Orthorhombic Zr2GeSiS8 from first principles

Zr2GeSiS8 was built from Sn2GeSiO8 (Pmmm; itself made from SnO2 by substitution) by replacing Sn by Pb, then replacing Pb by Zr, then replacing O by S.

Structure relaxed by PBEsol in the program VASP. Relaxed separately: the machine-learned potential MACE-MPA-0.

Computing times, on virtual CPUs of a shared server
Method | k-points | One run
PBEsol (VASP) | 9×4×4 | 2.2 min on 6 CPUs
MACE-MPA-0 | n/a | under 1 s on 1 CPU
One run is the wall time to compute the 12-atom cell from scratch, at fixed geometry with those k-points, plus any analysis of its bands, orbitals and charges, which differs between methods.

A machine-learned potential finds that this structure, once disturbed, distorts and gains at least 53 meV per atom. The density of states is a broadened average over interpolated bands, and can be 20% or more from the value at the Fermi level itself. The formation energy's elemental references include the S8 molecule.

The crystal is orthorhombic, Pmmm (No. 47), with a = 3.498 Å, b = 8.316 Å, c = 8.519 Å. Its sites are S 2t (1/2, 1/2, 0.298), 2m (0, 0.288, 0), 2s (1/2, 0, 0.178), 2n (0, 0.188, 1/2); Si 1a (0, 0, 0); Ge 1d (1/2, 0, 1/2); Zr 1f (1/2, 1/2, 0), 1g (0, 1/2, 1/2).

At 0 K, MACE-MPA-0 finds it unstable, with imaginary vibration at the zone centre (down to 171i cm⁻¹).

Property | Method and value
Formation energy (eV/atom) | PBEsol gives −0.812, MACE-MPA-0 gives −0.716
Volume per atom (Å³) | PBEsol gives 20.65, MACE-MPA-0 gives 21.46
Density of states within 0.4 eV of E_F (states/eV per atom) | PBEsol gives 0.24

It has no band gap in PBEsol, and the states at the Fermi level are mainly S p.